Relaxed structures: W2MoS4Se2

Biaxial strain was applied to a sheet of W2MoS4Se2 in its plane. Positive strain is tensile. Only the atoms relaxed in the strained cells.

A sheet of W2MoS4Se2, +1% biaxial strain in its plane, relaxed in PBEsol (VASP):
9
Lattice="8.5068 -0.0002 0 -0.6084 3.1594 0 0 0 16.3065" pbc="T T F"
Se 3.686 0.71 6.523
Se 0.593 1.753 6.514
S 6.088 2.811 6.704
W 1.842 0.355 8.211
W 7.283 1.402 8.24
Mo 4.279 2.462 8.232
S 3.651 0.703 9.745
S 0.626 1.759 9.741
S 6.087 2.811 9.79

A sheet of W2MoS4Se2, +2% biaxial strain in its plane, relaxed in PBEsol (VASP):
9
Lattice="8.591 -0.0002 0 -0.6144 3.1907 0 0 0 16.3065" pbc="T T F"
Se 3.721 0.717 6.535
Se 0.6 1.77 6.527
S 6.149 2.839 6.714
W 1.86 0.358 8.211
W 7.353 1.416 8.24
Mo 4.323 2.487 8.232
S 3.687 0.71 9.734
S 0.631 1.776 9.729
S 6.149 2.839 9.78

A sheet of W2MoS4Se2, +4% biaxial strain in its plane, relaxed in PBEsol (VASP):
9
Lattice="8.7595 -0.0002 0 -0.6265 3.2533 0 0 0 16.3065" pbc="T T F"
Se 3.792 0.73 6.557
Se 0.612 1.805 6.551
S 6.272 2.895 6.732
W 1.897 0.365 8.213
W 7.495 1.443 8.239
Mo 4.411 2.536 8.231
S 3.759 0.724 9.712
S 0.641 1.81 9.707
S 6.272 2.895 9.76
